Computed properties of Zr2PtPd3Si4 (P-4m2)

This crystal was modelled from Zr2PtNi3Si4 (P-4m2) by replacing Ni by Pd.

How was it computed?
r2SCAN: meta-GGA DFT (our DFT code), gave the structure
HISS+SOC: hybrid DFT (our DFT code), relaxed for itself
PBEsol: plane-wave DFT (our DFT code), relaxed for itself

Computing times, on virtual CPUs of a shared AMD EPYC server
Method | k-points | One run
r2SCAN (our DFT code) | 8×8×3 | 53 s on 1 CPU
PBEsol (our DFT code) | 8×8×3 | 37 s on 1 CPU
SCAN (VASP) | 8×8×3 | not given
HISS+SOC (our DFT code) | 8×8×3 | 2.6 min on 16 CPUs
One run is the wall time to compute the 10-atom cell from scratch, at fixed geometry with those k-points, plus any analysis of its bands, orbitals and charges, which differs between methods.

HISS+SOC tends to make a metal's bands too wide and its moments too large, so a GGA is often nearer to measurement. HISS is a doubly range-separated hybrid on PBE, with exact exchange only at middle range. The density of states is a broadened average over interpolated bands, and can be 20% or more from the value at the Fermi level itself.

Where are the atoms?
The crystal is tetragonal (P-4m2). Its primitive cell in JSON:
{"lattice_angstrom": [[3.8909, 0.0, 0.0], [0.0, 3.8909, 0.0], [0.0, 0.0, 10.5845]], "species": ["Si", "Si", "Si", "Si", "Pd", "Pd", "Pd", "Zr", "Zr", "Pt"], "fractional": [[0.5, 0.5, 0.5], [0.0, 0.0, 0.5], [0.0, 0.5, 0.8593], [0.5, 0.0, 0.1407], [0.0, 0.0, 0.0], [0.0, 0.5, 0.6384], [0.5, 0.0, 0.3616], [0.0, 0.5, 0.23], [0.5, 0.0, 0.77], [0.5, 0.5, 0.0]]}

What is known of its stability?
At 0 K, PBEsol finds no imaginary vibration at the zone centre.

What does the calculation predict?
Property | r2SCAN | HISS+SOC | PBEsol
Formation energy (eV/atom) | −0.784 | n/a | −0.832
Volume per atom (Å³) | 16.02 | 15.74 | 15.76
Bulk modulus (GPa) | 170 | n/a | 174
Density of states at E_F (states/eV per atom) | 0.40 | 0.26 | 0.47
Shear modulus (GPa) | 53 | n/a | 50

It has no band gap in r2SCAN, and the states at the Fermi level are mainly Zr d and Si p. It has none in HISS+SOC either. VdW-DF2 in the program VASP disagrees on the formation energy, giving −0.447 eV/atom.